Computed properties of Ru3Rh (Cmcm)

The starting structure is that of Ru (P6_3/mmc), with 1/4 of the Ru replaced by Rh in one ordered arrangement.

How was it computed?
Structure relaxed by PBE in the program Quantum ESPRESSO. Relaxed separately: the machine-learned potential PET-OMAD-S.

Computing times, on virtual CPUs of a shared server
Method | k-points | One run
PBE (Quantum ESPRESSO) | 8×8×8 | 3.3 min on 8 CPUs
PET-OMAD-S | n/a | under 1 s on 1 CPU
One run is the wall time to compute the 8-atom cell from scratch, at fixed geometry with those k-points, plus any analysis of its bands, orbitals and charges, which differs between methods.

The density of states is a broadened average over interpolated bands, and can be 20% or more from the value at the Fermi level itself.

What does the calculation predict?
Property | Method and value
Formation energy (eV/atom) | PBE gives 0.007, PET-OMAD-S gives 0.018
Volume per atom (Å³) | PBE gives 13.81, PET-OMAD-S gives 13.33
Bulk modulus (GPa) | PET-OMAD-S gives 317
Density of states at E_F (states/eV per atom) | PBE gives 1.06

It has no band gap in PBE, and the states at the Fermi level are mainly Ru d and Rh d.

What is known of its stability?
At 0 K, PET-OMAD-S finds no imaginary vibration in a supercell of 64 atoms.

Where are the atoms?
Orthorhombic, Cmcm (No. 63), with a = 5.442 Å, b = 9.439 Å, c = 4.302 Å
Ru 4c (0, 0.084, 3/4), 8g (0.250, 0.167, 1/4)
Rh 4c (0, 0.417, 1/4)